Relaxed structures: YSc3C2S2

One point defect at a time was put into YSc3C2S2: C vacancy (next to 3 Sc and 3 Y); C-on-S antisite (next to 6 Sc); C-on-S antisite (next to 3 Sc and 3 Y). The perfect cell has 32 atoms. Its lattice was held, and the atoms relaxed.

YSc3C2S2 (P3m1), relaxed in r2SCAN+rVV10:
{"group": "P3m1", "cell": {"a": 3.508, "c": 12.144}, "sites": [["C", "1b", "1/3", "2/3", 0.1127], ["C", "1b", "1/3", "2/3", 0.5987], ["S", "1a", 0, 0, 0.3559], ["S", "1c", "2/3", "1/3", 0.8407], ["Sc", "1a", 0, 0, 0.6985], ["Sc", "1c", "2/3", "1/3", 0.213], ["Sc", "1c", "2/3", "1/3", 0.4995], ["Y", "1a", 0, 0, 0.0003]]}

A neutral C vacancy (next to 3 Sc and 3 Y) in YSc3C2S2 (P3m1), 32-atom cell, relaxed in r2SCAN:
{"group": "P3m1", "cell": {"a": 7.033, "c": 12.175}, "sites": [["C", "1a", 0, 0, 0.5987], ["C", "3d", 0.0005, 0.5003, 0.5986], ["C", "3d", 0.5009, 0.0018, 0.1137], ["S", "1b", "1/3", "2/3", 0.8422], ["S", "1c", "2/3", "1/3", 0.3581], ["S", "3d", 0.1648, 0.3296, 0.3533], ["S", "3d", 0.331, 0.1655, 0.8417], ["Sc", "1b", "1/3", "2/3", 0.2131], ["Sc", "1b", "1/3", "2/3", 0.4989], ["Sc", "1c", "2/3", "1/3", 0.698], ["Sc", "3d", 0.1665, 0.3331, 0.6977], ["Sc", "3d", 0.3307, 0.1654, 0.5006], ["Sc", "3d", 0.3535, 0.1768, 0.2162], ["Y", "1c", "2/3", "1/3", 0.9978], ["Y", "3d", 0.1709, 0.3418, 0.9974]]}

A neutral C vacancy (next to 3 Sc and 3 Y) in YSc3C2S2 (P3m1), 32-atom cell, relaxed in PBEsol:
{"group": "P3m1", "cell": {"a": 6.954, "c": 12.06}, "sites": [["C", "1b", "1/3", "2/3", 0.5987], ["C", "3d", 0.3315, 0.1657, 0.114], ["C", "3d", 0.3338, 0.1669, 0.5985], ["S", "1a", 0, 0, 0.3584], ["S", "1c", "2/3", "1/3", 0.8419], ["S", "3d", 0.0036, 0.5018, 0.3536], ["S", "3d", 0.1679, 0.3357, 0.8415], ["Sc", "1a", 0, 0, 0.6983], ["Sc", "1c", "2/3", "1/3", 0.2139], ["Sc", "1c", "2/3", "1/3", 0.4984], ["Sc", "3d", 0.0002, 0.5001, 0.6981], ["Sc", "3d", 0.1572, 0.3145, 0.2165], ["Sc", "3d", 0.1679, 0.3357, 0.5002], ["Y", "1a", 0, 0, 0.997], ["Y", "3d", 0.5039, 0.0078, 0.9971]]}

A neutral C vacancy (next to 3 Sc and 3 Y) in YSc3C2S2 (P3m1), 32-atom cell, relaxed in r2SCAN+rVV10:
{"group": "P3m1", "cell": {"a": 7.015, "c": 12.144}, "sites": [["C", "1a", 0, 0, 0.5986], ["C", "3d", 0.0005, 0.5003, 0.5986], ["C", "3d", 0.5009, 0.0017, 0.1137], ["S", "1b", "1/3", "2/3", 0.8422], ["S", "1c", "2/3", "1/3", 0.3582], ["S", "3d", 0.1648, 0.3297, 0.3533], ["S", "3d", 0.3309, 0.1655, 0.8416], ["Sc", "1b", "1/3", "2/3", 0.2133], ["Sc", "1b", "1/3", "2/3", 0.4987], ["Sc", "1c", "2/3", "1/3", 0.6981], ["Sc", "3d", 0.1666, 0.3331, 0.6978], ["Sc", "3d", 0.3308, 0.1654, 0.5005], ["Sc", "3d", 0.353, 0.1765, 0.2163], ["Y", "1c", "2/3", "1/3", 0.9977], ["Y", "3d", 0.1707, 0.3414, 0.9973]]}

A neutral C-on-S antisite (next to 6 Sc) in YSc3C2S2 (P3m1), 32-atom cell, relaxed in r2SCAN:
{"group": "P3m1", "cell": {"a": 7.033, "c": 12.175}, "sites": [["C", "1b", "1/3", "2/3", 0.3536], ["C", "1c", "2/3", "1/3", 0.115], ["C", "1c", "2/3", "1/3", 0.5973], ["C", "3d", 0.1667, 0.3334, 0.1141], ["C", "3d", 0.167, 0.334, 0.5972], ["S", "1a", 0, 0, 0.8409], ["S", "3d", 0.3321, 0.1661, 0.3559], ["S", "3d", 0.5002, 0.0003, 0.8408], ["Sc", "1a", 0, 0, 0.2134], ["Sc", "1a", 0, 0, 0.4996], ["Sc", "1b", "1/3", "2/3", 0.6979], ["Sc", "3d", 0.0158, 0.5079, 0.4924], ["Sc", "3d", 0.0165, 0.5083, 0.2209], ["Sc", "3d", 0.3365, 0.1682, 0.6962], ["Y", "1b", "1/3", "2/3", 0.001], ["Y", "3d", 0.3345, 0.1672, 0.0021]]}

A neutral C-on-S antisite (next to 6 Sc) in YSc3C2S2 (P3m1), 32-atom cell, relaxed in PBEsol:
{"group": "P3m1", "cell": {"a": 6.954, "c": 12.06}, "sites": [["C", "1b", "1/3", "2/3", 0.3536], ["C", "1c", "2/3", "1/3", 0.116], ["C", "1c", "2/3", "1/3", 0.5965], ["C", "3d", 0.1666, 0.3332, 0.1143], ["C", "3d", 0.1669, 0.3337, 0.5973], ["S", "1a", 0, 0, 0.8406], ["S", "3d", 0.3323, 0.1661, 0.356], ["S", "3d", 0.5002, 0.0004, 0.8405], ["Sc", "1a", 0, 0, 0.214], ["Sc", "1a", 0, 0, 0.499], ["Sc", "1b", "1/3", "2/3", 0.6981], ["Sc", "3d", 0.0155, 0.5078, 0.4918], ["Sc", "3d", 0.0162, 0.5081, 0.2216], ["Sc", "3d", 0.3361, 0.1681, 0.6965], ["Y", "1b", "1/3", "2/3", 0.0006], ["Y", "3d", 0.3345, 0.1673, 0.0017]]}

A neutral C-on-S antisite (next to 6 Sc) in YSc3C2S2 (P3m1), 32-atom cell, relaxed in r2SCAN+rVV10:
{"group": "P3m1", "cell": {"a": 7.015, "c": 12.144}, "sites": [["C", "1b", "1/3", "2/3", 0.3535], ["C", "1c", "2/3", "1/3", 0.1153], ["C", "1c", "2/3", "1/3", 0.5969], ["C", "3d", 0.1667, 0.3333, 0.1141], ["C", "3d", 0.167, 0.3339, 0.5973], ["S", "1a", 0, 0, 0.8409], ["S", "3d", 0.3321, 0.166, 0.3559], ["S", "3d", 0.5002, 0.0004, 0.8407], ["Sc", "1a", 0, 0, 0.2135], ["Sc", "1a", 0, 0, 0.4994], ["Sc", "1b", "1/3", "2/3", 0.698], ["Sc", "3d", 0.0157, 0.5078, 0.4923], ["Sc", "3d", 0.0164, 0.5082, 0.2211], ["Sc", "3d", 0.3363, 0.1682, 0.6963], ["Y", "1b", "1/3", "2/3", 0.0009], ["Y", "3d", 0.3345, 0.1672, 0.0019]]}

A neutral C-on-S antisite (next to 3 Sc and 3 Y) in YSc3C2S2 (P3m1), 32-atom cell, relaxed in r2SCAN:
{"group": "P3m1", "cell": {"a": 7.033, "c": 12.175}, "sites": [["C", "1a", 0, 0, 0.8393], ["C", "1c", "2/3", "1/3", 0.1081], ["C", "1c", "2/3", "1/3", 0.6001], ["C", "3d", 0.1664, 0.3329, 0.6001], ["C", "3d", 0.1667, 0.3335, 0.1119], ["S", "1b", "1/3", "2/3", 0.3562], ["S", "3d", 0.0016, 0.5008, 0.8406], ["S", "3d", 0.3338, 0.1669, 0.3557], ["Sc", "1a", 0, 0, 0.2118], ["Sc", "1a", 0, 0, 0.5001], ["Sc", "1b", "1/3", "2/3", 0.6981], ["Sc", "3d", 0.3163, 0.1582, 0.7059], ["Sc", "3d", 0.5001, 0.0002, 0.2115], ["Sc", "3d", 0.5016, 0.0032, 0.5019], ["Y", "1b", "1/3", "2/3", 0.0005], ["Y", "3d", 0.3244, 0.1622, 0.9935]]}

A neutral C-on-S antisite (next to 3 Sc and 3 Y) in YSc3C2S2 (P3m1), 32-atom cell, relaxed in PBEsol:
{"group": "P3m1", "cell": {"a": 6.954, "c": 12.06}, "sites": [["C", "1a", 0, 0, 0.8395], ["C", "1c", "2/3", "1/3", 0.1081], ["C", "1c", "2/3", "1/3", 0.6008], ["C", "3d", 0.1665, 0.3331, 0.5998], ["C", "3d", 0.1668, 0.3336, 0.1123], ["S", "1b", "1/3", "2/3", 0.3563], ["S", "3d", 0.0015, 0.5007, 0.8403], ["S", "3d", 0.3339, 0.1669, 0.3558], ["Sc", "1a", 0, 0, 0.2124], ["Sc", "1a", 0, 0, 0.4998], ["Sc", "1b", "1/3", "2/3", 0.6985], ["Sc", "3d", 0.3166, 0.1583, 0.7064], ["Sc", "3d", 0.5002, 0.0004, 0.212], ["Sc", "3d", 0.5014, 0.0029, 0.5015], ["Y", "1b", "1/3", "2/3", 0.9997], ["Y", "3d", 0.3243, 0.1621, 0.9926]]}

A neutral C-on-S antisite (next to 3 Sc and 3 Y) in YSc3C2S2 (P3m1), 32-atom cell, relaxed in r2SCAN+rVV10:
{"group": "P3m1", "cell": {"a": 7.015, "c": 12.144}, "sites": [["C", "1a", 0, 0, 0.8391], ["C", "1c", "2/3", "1/3", 0.108], ["C", "1c", "2/3", "1/3", 0.6003], ["C", "3d", 0.1665, 0.333, 0.6], ["C", "3d", 0.1667, 0.3335, 0.112], ["S", "1b", "1/3", "2/3", 0.3562], ["S", "3d", 0.0016, 0.5008, 0.8405], ["S", "3d", 0.3339, 0.1669, 0.3557], ["Sc", "1a", 0, 0, 0.212], ["Sc", "1a", 0, 0, 0.4999], ["Sc", "1b", "1/3", "2/3", 0.6981], ["Sc", "3d", 0.3165, 0.1582, 0.706], ["Sc", "3d", 0.5001, 0.0001, 0.2117], ["Sc", "3d", 0.5015, 0.003, 0.5017], ["Y", "1b", "1/3", "2/3", 0.0004], ["Y", "3d", 0.3244, 0.1622, 0.9935]]}
